Relaxed structures: SbNiO3

In SbNiO3, one O atom in 24 (site 2 of 2) was replaced by N, F or Cl. All runs used one cell of 40 atoms, in which the atoms and the lattice relaxed.

N substituting for O (site 2 of 2) in SbNiO3 (R3), 1 in 24, spin-polarized, relaxed in PBE:
40
Lattice="-5.334 -3.0664 4.8431 -0.0043 6.1519 4.8506 -5.3367 3.0729 -4.842" pbc="T T T"
Sb -5.336 3.078 -4.762
Sb -8.017 1.527 -2.182
Sb -2.681 1.544 -2.175
Sb -5.328 6.158 -2.173
Ni -5.348 3.079 -1.775
O -6.453 1.652 -0.77
O -3.592 2.792 -0.794
O -5.964 4.754 -0.785
Sb -8.029 4.633 0.119
Sb -2.655 4.61 0.088
Ni -2.692 1.539 0.749
Ni -8.003 1.551 0.739
Ni -5.331 6.15 0.731
O -7.012 0.003 1.718
O -4.329 4.617 1.728
O -1.711 -0.003 1.785
O -9.805 1.487 1.787
O -4.484 1.482 1.767
O -7.155 3.134 1.796
O -1.808 3.142 1.772
O -7.161 6.084 1.753
O -4.497 7.761 1.77
Sb -5.322 3.108 2.689
Ni -5.326 0.016 3.049
Ni -7.953 4.591 3.121
Ni -2.657 4.627 3.068
O -6.491 -1.353 4.046
O -8.644 6.263 4.05
O -3.587 -0.324 4.05
O -5.911 1.648 4.053
O -9.143 3.256 4.081
O -3.747 3.25 4.07
N -6.257 4.348 4.136
O -0.906 4.34 4.062
O -3.35 6.269 4.086
Sb -5.378 6.096 4.917
Ni -5.384 3.121 5.55
O -4.378 1.552 6.613
O -4.507 4.706 6.578
O -7.17 3.014 6.658

F substituting for O (site 2 of 2) in SbNiO3 (R3), 1 in 24, spin-polarized, relaxed in PBE:
40
Lattice="-5.3986 -3.1244 4.8071 0.0273 6.1983 4.8046 -5.4053 3.0968 -4.8316" pbc="T T T"
Sb -5.404 3.085 -4.75
Sb -8.041 1.475 -2.158
Sb -2.63 1.615 -2.173
Sb -5.505 6.178 -2.168
Ni -5.367 3.073 -1.767
O -3.589 2.862 -0.766
O -6.061 4.697 -0.76
O -6.464 1.682 -0.733
Sb -5.303 0.024 0.09
Sb -8.068 4.588 0.057
Sb -2.695 4.693 0.072
Ni -8.148 1.518 0.731
Ni -2.62 1.521 0.717
Ni -5.363 6.231 0.724
O -4.453 1.25 1.591
O -7.516 3.235 1.588
O -4.2 4.814 1.589
O -10.029 1.443 1.712
O -4.444 7.864 1.742
O -1.661 -0.075 1.772
O -7.07 0.049 1.775
O -1.906 3.146 1.76
O -7.167 6.059 1.792
Sb -5.344 3.022 2.505
Ni -8.274 4.602 2.962
Ni -2.728 4.722 3.039
Ni -5.306 -0.051 3.06
O -3.523 -0.345 4.046
O -5.825 1.649 3.979
O -9.349 3.217 3.992
O -4.005 3.523 3.969
O -8.678 6.296 4.048
O -3.266 6.428 4.044
O -6.507 -1.36 4.059
F -6.656 4.168 4.059
O -1.005 4.29 4.071
Ni -5.312 3.037 5.532
O -4.52 1.516 6.596
O -7.138 3.065 6.597
O -4.438 4.642 6.61

Cl substituting for O (site 2 of 2) in SbNiO3 (R3), 1 in 24, spin-polarized, relaxed in PBE:
40
Lattice="-5.3891 -3.0952 4.954 0.0395 6.3225 5.0819 -5.3507 3.0262 -4.9562" pbc="T T T"
Sb -7.864 1.54 -2.155
Sb -2.709 1.573 -2.18
Sb -5.395 6.135 -2.149
Ni -5.301 3.135 -1.96
O -6.117 4.674 -0.89
O -6.331 1.803 -0.777
O -3.492 2.964 -0.844
Sb -5.236 0.223 0.101
Ni -8.084 1.535 0.843
Ni -2.529 1.583 0.772
Ni -5.369 6.231 0.89
O -4.478 1.479 1.617
O -7.087 -0.08 1.811
O -1.632 0.014 1.798
O -9.889 1.522 1.821
O -7.212 3.141 1.831
O -1.781 3.216 1.756
O -4.505 4.662 1.902
O -4.43 7.873 1.99
O -7.085 6.229 2.058
Sb -5.37 2.996 2.644
Ni -5.313 -0.092 3.068
Ni -2.756 4.633 3.101
Ni -8.189 4.707 3.111
O -3.75 3.088 3.847
O -6.064 1.496 3.869
O -6.479 -1.381 4.169
O -3.48 -0.139 4.154
O -9.308 3.237 4.211
O -1.033 4.318 4.205
O -8.569 6.521 4.324
O -3.265 6.589 4.406
Cl -6.543 4.176 4.575
Sb -7.896 1.571 4.955
Sb -2.715 1.65 4.977
O -4.513 1.617 6.913
O -4.267 4.89 6.98
O -7.283 3.08 7.132
Ni -5.374 3.336 7.1
Sb -5.348 3.127 9.763
